Relaxed structures: Ge3SSeTe

In Ge3SSeTe, one Ge atom in 12 (next to 3 S) was replaced by Cu, In or Bi. All runs used one cell of 24 atoms, in which the atoms and the lattice relaxed.

Ge3SSeTe (P3m1), relaxed in PBEsol:
{"group": "P3m1", "cell": {"a": 3.952, "c": 9.997}, "sites": [["Ge", "1a", 0, 0, 0.0086], ["Ge", "1b", "1/3", "2/3", 0.6384], ["Ge", "1c", "2/3", "1/3", 0.3109], ["S", "1b", "1/3", "2/3", 0.1909], ["Se", "1a", 0, 0, 0.5024], ["Te", "1c", "2/3", "1/3", 0.8488]]}

Cu substituting for Ge (next to 3 S) in Ge3SSeTe (P3m1), 1 in 12, relaxed in PBEsol:
{"group": "P3m1", "cell": {"a": 7.78, "c": 10.161}, "sites": [["Cu", "1a", 0, 0, 0.7725], ["Ge", "1b", "1/3", "2/3", 0.3578], ["Ge", "1c", "2/3", "1/3", 0.9846], ["Ge", "3d", 0.167, 0.334, 0.9886], ["Ge", "3d", 0.3289, 0.1644, 0.36], ["Ge", "3d", 0.501, 0.002, 0.6856], ["S", "1b", "1/3", "2/3", 0.8081], ["S", "3d", 0.335, 0.1675, 0.8024], ["Se", "1c", "2/3", "1/3", 0.4939], ["Se", "3d", 0.1666, 0.3332, 0.4947], ["Te", "1a", 0, 0, 0.1481], ["Te", "3d", 0.5008, 0.0016, 0.1471]]}

In substituting for Ge (next to 3 S) in Ge3SSeTe (P3m1), 1 in 12, relaxed in PBEsol:
{"group": "P3m1", "cell": {"a": 7.917, "c": 10.068}, "sites": [["Ge", "1b", "1/3", "2/3", 0.3524], ["Ge", "1c", "2/3", "1/3", 0.9823], ["Ge", "3d", 0.1684, 0.3368, 0.9948], ["Ge", "3d", 0.3333, 0.1666, 0.3604], ["Ge", "3d", 0.5013, 0.0027, 0.6907], ["In", "1a", 0, 0, 0.6857], ["S", "1b", "1/3", "2/3", 0.8106], ["S", "3d", 0.3541, 0.177, 0.8161], ["Se", "1c", "2/3", "1/3", 0.496], ["Se", "3d", 0.1678, 0.3357, 0.4937], ["Te", "1a", 0, 0, 0.1502], ["Te", "3d", 0.5009, 0.0018, 0.1518]]}

Bi substituting for Ge (next to 3 S) in Ge3SSeTe (P3m1), 1 in 12, relaxed in PBEsol:
{"group": "P3m1", "cell": {"a": 7.993, "c": 10.022}, "sites": [["Bi", "1a", 0, 0, 0.6898], ["Ge", "1b", "1/3", "2/3", 0.3524], ["Ge", "1c", "2/3", "1/3", 0.9914], ["Ge", "3d", 0.0004, 0.5002, 0.6895], ["Ge", "3d", 0.1682, 0.3365, 0.9947], ["Ge", "3d", 0.3356, 0.1678, 0.3604], ["S", "1b", "1/3", "2/3", 0.8103], ["S", "3d", 0.3572, 0.1786, 0.8145], ["Se", "1c", "2/3", "1/3", 0.4957], ["Se", "3d", 0.1677, 0.3355, 0.4927], ["Te", "1a", 0, 0, 0.1498], ["Te", "3d", 0, 0.5, 0.1517]]}
